Monoclinic MnIr2 from first principles

This crystal was modelled from CrIr2 (C2/m) by replacing Cr by Mn.

Method
We optimised the atoms and lattice with plane-wave r2SCAN, keeping the symmetry. For comparison we relaxed it with the hybrid HSE06 and PBEsol.

Computing times, on virtual CPUs of a shared AMD EPYC server
Method | k-points | One run
r2SCAN | 14×14×6 | 2.2 min on 1 CPU
PBEsol | 14×14×6 | 94 s on 1 CPU
r2SCAN+rVV10 | 14×14×6 | 1.8 min on 4 CPUs
HSE06 | 11×11×5 | 75 s on 6 CPUs
One run is the wall time to compute the 6-atom cell from scratch, at fixed geometry with those k-points, plus any analysis of its bands, orbitals and charges, which differs between methods.

The properties listed below are for a state without spin. A further run found that under PBEsol a magnetic state lies lower, so the missing moment comes from the set-up and isn't that functional's prediction. Bulk MnIr2 was computed without spin, since parallel spins gain little or nothing in it. At its relaxed geometry under PBEsol, an antiparallel start keeps its moments and ends about 55 meV per magnetic atom lower, so the moment, gap and stability given are not the ground state's. The formation energy's elemental references include antiferromagnetic fcc Mn. HSE06 tends to make a metal's bands too wide and its moments too large, so a GGA is often nearer to measurement. The density of states is a broadened average over interpolated bands, and can be 20% or more from the value at the Fermi level itself.

Properties
Property | Method and value
Formation energy (eV/atom) | r2SCAN gives 0.027, HSE06 gives 0.617, PBEsol gives −0.147
Volume per atom (Å³) | r2SCAN gives 13.00, HSE06 gives 12.75, PBEsol gives 12.87
Bulk modulus (GPa) | r2SCAN gives 358, PBEsol gives 365
Density of states at E_F (states/eV per atom) | r2SCAN gives 0.92, HSE06 gives 0.73, PBEsol gives 0.93
Shear modulus (GPa) | r2SCAN gives 188, PBEsol gives 196

It has no band gap in r2SCAN, and the states at the Fermi level are mainly Mn d and Ir d. It has none in HSE06 either. The machine-learned potential MACE-MPA-0 disagrees on the bulk modulus, giving 182 GPa.

Stability
At 0 K, PBEsol finds no imaginary vibration at the zone centre. In r2SCAN it is unstable against its elements, as long as it has no moment.

Structure
data_MnIr2
_symmetry_space_group_name_H-M 'C2/m'
_symmetry_Int_Tables_number 12
_cell_length_a 9.633
_cell_length_b 2.674
_cell_length_c 6.238
_cell_angle_alpha 90
_cell_angle_beta 103.84
_cell_angle_gamma 90
loop_
_atom_site_label
_atom_site_fract_x
_atom_site_fract_y
_atom_site_fract_z
Mn1 0.0292 0 0.3108
Ir1 0.3154 0 0.3688
Ir2 0.6353 0 0.0297